Relaxed structures: Pb2ZrTiO6

Biaxial strain was applied to Pb2ZrTiO6 in the (001) plane. Positive strain is tensile. The atoms and the rest of the lattice relaxed, so that the only stress is the imposed one.

Pb2ZrTiO6 (P4mm), +1.6% biaxial strain in the (001) plane, relaxed in PBEsol (VASP):
{"group": "P4mm", "cell": {"a": 4.058, "c": 8.231}, "sites": [["O", "1a", 0, 0, 0.4698], ["O", "1a", 0, 0, 0.9957], ["O", "2c", 0, 0.5, 0.2286], ["O", "2c", 0, 0.5, 0.7071], ["Pb", "1b", 0.5, 0.5, 0.0488], ["Pb", "1b", 0.5, 0.5, 0.5178], ["Ti", "1a", 0, 0, 0.2533], ["Zr", "1a", 0, 0, 0.7555]]}
